Relaxed structures: Sc2Bi2TeSe

Biaxial strain was applied to Sc2Bi2TeSe in the (100) plane. Positive strain is tensile. The atoms and the rest of the lattice relaxed, so that the only stress is the imposed one.

Sc2Bi2TeSe (P4mm), relaxed in PBEsol:
{"group": "P4mm", "cell": {"a": 4.207, "c": 8.582}, "sites": [["Bi", "2c", 0, 0.5, 0.9976], ["Sc", "1a", 0, 0, 0.7084], ["Sc", "1b", 0.5, 0.5, 0.2972], ["Se", "1b", 0.5, 0.5, 0.6226], ["Te", "1a", 0, 0, 0.3764]]}

Sc2Bi2TeSe (P4mm), relaxed in r2SCAN+rVV10:
{"group": "P4mm", "cell": {"a": 4.226, "c": 8.684}, "sites": [["Bi", "2c", 0, 0.5, 0.9971], ["Sc", "1a", 0, 0, 0.7074], ["Sc", "1b", 0.5, 0.5, 0.2988], ["Se", "1b", 0.5, 0.5, 0.6226], ["Te", "1a", 0, 0, 0.3769]]}

Sc2Bi2TeSe (P4mm), relaxed in HSE03:
{"group": "P4mm", "cell": {"a": 4.232, "c": 8.712}, "sites": [["Bi", "2c", 0, 0.5, 0.9974], ["Sc", "1a", 0, 0, 0.7066], ["Sc", "1b", 0.5, 0.5, 0.2996], ["Se", "1b", 0.5, 0.5, 0.6213], ["Te", "1a", 0, 0, 0.3777]]}

Sc2Bi2TeSe (P4mm), relaxed in HSE06:
{"group": "P4mm", "cell": {"a": 4.225, "c": 8.708}, "sites": [["Bi", "2c", 0, 0.5, 0.9975], ["Sc", "1a", 0, 0, 0.7068], ["Sc", "1b", 0.5, 0.5, 0.2991], ["Se", "1b", 0.5, 0.5, 0.6213], ["Te", "1a", 0, 0, 0.3779]]}

Sc2Bi2TeSe (P4mm), -1% biaxial strain in the (100) plane, relaxed in r2SCAN:
{"group": "Pmm2", "cell": {"a": 4.204, "b": 4.29, "c": 8.644}, "sites": [["Bi", "1a", 0, 0, 0.0058], ["Bi", "1d", 0.5, 0.5, 0.0004], ["Sc", "1b", 0, 0.5, 0.7001], ["Sc", "1c", 0.5, 0, 0.2926], ["Se", "1b", 0, 0.5, 0.3774], ["Te", "1c", 0.5, 0, 0.6236]]}

Sc2Bi2TeSe (P4mm), -1% biaxial strain in the (100) plane, relaxed in PBEsol:
{"group": "Pmm2", "cell": {"a": 4.167, "b": 4.253, "c": 8.498}, "sites": [["Bi", "1a", 0, 0, 0.998], ["Bi", "1d", 0.5, 0.5, 0.0067], ["Sc", "1b", 0, 0.5, 0.7032], ["Sc", "1c", 0.5, 0, 0.2909], ["Se", "1b", 0, 0.5, 0.3768], ["Te", "1c", 0.5, 0, 0.6244]]}

Sc2Bi2TeSe (P4mm), -1% biaxial strain in the (100) plane, relaxed in r2SCAN+rVV10:
{"group": "Pmm2", "cell": {"a": 4.184, "b": 4.269, "c": 8.597}, "sites": [["Bi", "1a", 0, 0, 0.999], ["Bi", "1d", 0.5, 0.5, 0.0067], ["Sc", "1b", 0, 0.5, 0.7018], ["Sc", "1c", 0.5, 0, 0.2918], ["Se", "1b", 0, 0.5, 0.3769], ["Te", "1c", 0.5, 0, 0.6238]]}

Sc2Bi2TeSe (P4mm), -1% biaxial strain in the (100) plane, relaxed in HSE03:
{"group": "Pmm2", "cell": {"a": 4.19, "b": 4.274, "c": 8.625}, "sites": [["Bi", "1a", 0, 0, 0.0038], ["Bi", "1d", 0.5, 0.5, 0.0013], ["Sc", "1b", 0, 0.5, 0.7007], ["Sc", "1c", 0.5, 0, 0.2928], ["Se", "1b", 0, 0.5, 0.3782], ["Te", "1c", 0.5, 0, 0.6231]]}

Sc2Bi2TeSe (P4mm), -1% biaxial strain in the (100) plane, relaxed in HSE06:
{"group": "Pmm2", "cell": {"a": 4.183, "b": 4.267, "c": 8.621}, "sites": [["Bi", "1a", 0, 0, 0.004], ["Bi", "1d", 0.5, 0.5, 0.0012], ["Sc", "1b", 0, 0.5, 0.7011], ["Sc", "1c", 0.5, 0, 0.2927], ["Se", "1b", 0, 0.5, 0.3781], ["Te", "1c", 0.5, 0, 0.623]]}

Sc2Bi2TeSe (P4mm), +1% biaxial strain in the (100) plane, relaxed in r2SCAN:
{"group": "Pmm2", "cell": {"a": 4.21, "b": 4.289, "c": 8.819}, "sites": [["Bi", "1a", 0, 0, 0.9872], ["Bi", "1d", 0.5, 0.5, 0.0062], ["Sc", "1b", 0, 0.5, 0.7061], ["Sc", "1c", 0.5, 0, 0.3009], ["Se", "1c", 0.5, 0, 0.6217], ["Te", "1b", 0, 0.5, 0.3779]]}

Sc2Bi2TeSe (P4mm), +1% biaxial strain in the (100) plane, relaxed in PBEsol:
{"group": "Pmm2", "cell": {"a": 4.155, "b": 4.251, "c": 8.669}, "sites": [["Bi", "1a", 0, 0, 0.9878], ["Bi", "1d", 0.5, 0.5, 0.0074], ["Sc", "1b", 0, 0.5, 0.7075], ["Sc", "1c", 0.5, 0, 0.2978], ["Se", "1c", 0.5, 0, 0.6221], ["Te", "1b", 0, 0.5, 0.3773]]}

Sc2Bi2TeSe (P4mm), +1% biaxial strain in the (100) plane, relaxed in r2SCAN+rVV10:
{"group": "Pmm2", "cell": {"a": 4.186, "b": 4.269, "c": 8.77}, "sites": [["Bi", "1a", 0, 0, 0.9879], ["Bi", "1d", 0.5, 0.5, 0.0062], ["Sc", "1b", 0, 0.5, 0.7068], ["Sc", "1c", 0.5, 0, 0.2993], ["Se", "1c", 0.5, 0, 0.6223], ["Te", "1b", 0, 0.5, 0.3776]]}

Sc2Bi2TeSe (P4mm), +2% biaxial strain in the (100) plane, relaxed in r2SCAN:
{"group": "Pmm2", "cell": {"a": 4.159, "b": 4.332, "c": 8.906}, "sites": [["Bi", "1a", 0, 0, 0.0155], ["Bi", "1d", 0.5, 0.5, 0.9776], ["Sc", "1b", 0, 0.5, 0.7034], ["Sc", "1c", 0.5, 0, 0.3041], ["Se", "1c", 0.5, 0, 0.6217], ["Te", "1b", 0, 0.5, 0.3776]]}

Sc2Bi2TeSe (P4mm), +2% biaxial strain in the (100) plane, relaxed in PBEsol (doubtful: the cell's symmetry or starting geometry may have kept it from a lower structure):
{"group": "Pmm2", "cell": {"a": 4.124, "b": 4.293, "c": 8.755}, "sites": [["Bi", "1a", 0, 0, 0.9969], ["Bi", "1d", 0.5, 0.5, 0.9983], ["Sc", "1b", 0, 0.5, 0.7069], ["Sc", "1c", 0.5, 0, 0.2983], ["Se", "1c", 0.5, 0, 0.6216], ["Te", "1b", 0, 0.5, 0.378]]}

Sc2Bi2TeSe (P4mm), +2% biaxial strain in the (100) plane, relaxed in r2SCAN+rVV10:
{"group": "Pmm2", "cell": {"a": 4.143, "b": 4.311, "c": 8.857}, "sites": [["Bi", "1a", 0, 0, 0.0142], ["Bi", "1d", 0.5, 0.5, 0.9796], ["Sc", "1b", 0, 0.5, 0.7044], ["Sc", "1c", 0.5, 0, 0.302], ["Se", "1c", 0.5, 0, 0.6223], ["Te", "1b", 0, 0.5, 0.3775]]}

Sc2Bi2TeSe (P4mm), +2% biaxial strain in the (100) plane, relaxed in HSE03:
{"group": "Pmm2", "cell": {"a": 4.149, "b": 4.317, "c": 8.886}, "sites": [["Bi", "1a", 0, 0, 0.0107], ["Bi", "1d", 0.5, 0.5, 0.9837], ["Sc", "1b", 0, 0.5, 0.704], ["Sc", "1c", 0.5, 0, 0.3023], ["Se", "1c", 0.5, 0, 0.6208], ["Te", "1b", 0, 0.5, 0.3785]]}

Sc2Bi2TeSe (P4mm), +2% biaxial strain in the (100) plane, relaxed in HSE06:
{"group": "Pmm2", "cell": {"a": 4.147, "b": 4.31, "c": 8.883}, "sites": [["Bi", "1a", 0, 0, 0.0087], ["Bi", "1d", 0.5, 0.5, 0.9859], ["Sc", "1b", 0, 0.5, 0.7046], ["Sc", "1c", 0.5, 0, 0.3013], ["Se", "1c", 0.5, 0, 0.6206], ["Te", "1b", 0, 0.5, 0.3788]]}

Sc2Bi2TeSe (P4mm), +2% biaxial strain in the (100) plane, other dimensions held, relaxed in r2SCAN:
{"group": "Pmm2", "cell": {"a": 4.247, "b": 4.332, "c": 8.906}, "sites": [["Bi", "1a", 0, 0, 0.012], ["Bi", "1d", 0.5, 0.5, 0.9801], ["Sc", "1b", 0, 0.5, 0.704], ["Sc", "1c", 0.5, 0, 0.3051], ["Se", "1c", 0.5, 0, 0.621], ["Te", "1b", 0, 0.5, 0.3777]]}

Sc2Bi2TeSe (P4mm), +2% biaxial strain in the (100) plane, other dimensions held, relaxed in r2SCAN+rVV10:
{"group": "Pmm2", "cell": {"a": 4.226, "b": 4.311, "c": 8.857}, "sites": [["Bi", "1a", 0, 0, 0.0114], ["Bi", "1d", 0.5, 0.5, 0.9816], ["Sc", "1b", 0, 0.5, 0.7049], ["Sc", "1c", 0.5, 0, 0.3029], ["Se", "1c", 0.5, 0, 0.6216], ["Te", "1b", 0, 0.5, 0.3774]]}

Sc2Bi2TeSe (P4mm), +2% biaxial strain in the (100) plane, other dimensions held, relaxed in HSE03:
{"group": "Pmm2", "cell": {"a": 4.232, "b": 4.317, "c": 8.886}, "sites": [["Bi", "1a", 0, 0, 0.0027], ["Bi", "1d", 0.5, 0.5, 0.9911], ["Sc", "1b", 0, 0.5, 0.7047], ["Sc", "1c", 0.5, 0, 0.303], ["Se", "1c", 0.5, 0, 0.62], ["Te", "1b", 0, 0.5, 0.3786]]}

Sc2Bi2TeSe (P4mm), +2% biaxial strain in the (100) plane, other dimensions held, relaxed in HSE06:
{"group": "Pmm2", "cell": {"a": 4.225, "b": 4.31, "c": 8.883}, "sites": [["Bi", "1a", 0, 0, 0.0027], ["Bi", "1d", 0.5, 0.5, 0.9911], ["Sc", "1b", 0, 0.5, 0.705], ["Sc", "1c", 0.5, 0, 0.3023], ["Se", "1c", 0.5, 0, 0.6198], ["Te", "1b", 0, 0.5, 0.3789]]}
